Relaxed structures: Co

The crystal structure of Co was changed from I4/mmm to P63/mmc or Cmcm. The composition was held, and the atoms and the lattice relaxed within each structure's symmetry.

Co (Cmcm), spin-polarized, unstable to distortion according to a learned potential, relaxed in PBEsol (Quantum ESPRESSO):
{"group": "Cmcm", "cell": {"a": 2.425, "b": 7.491, "c": 2.421}, "sites": [["Co", "4c", 0, 0.1359, 0.25]]}

Co (Cmcm), spin-polarized, unstable to distortion according to a learned potential, relaxed in LDA (VASP):
{"group": "Cmcm", "cell": {"a": 2.359, "b": 7.433, "c": 2.375}, "sites": [["Co", "4c", 0, 0.1357, 0.75]]}
